Relaxed structures: Li2GeWO6

In Li2GeWO6, every Ge atom was replaced by Ti, Hf or Pb. Each began in the structure of Li2GeWO6, and the atoms and the lattice relaxed within its symmetry.

Li2PbWO6 (P4/m), held on the lattice of Li2GeWO6, relaxed in PBEsol:
{"group": "P4/m", "cell": {"a": 5.162, "c": 3.787}, "sites": [["Li", "2f", 0, 0.5, 0.5], ["O", "1b", 0, 0, 0.5], ["O", "1d", 0.5, 0.5, 0.5], ["O", "4j", 0.17, 0.3634, 0], ["Pb", "1a", 0, 0, 0], ["W", "1c", 0.5, 0.5, 0]]}
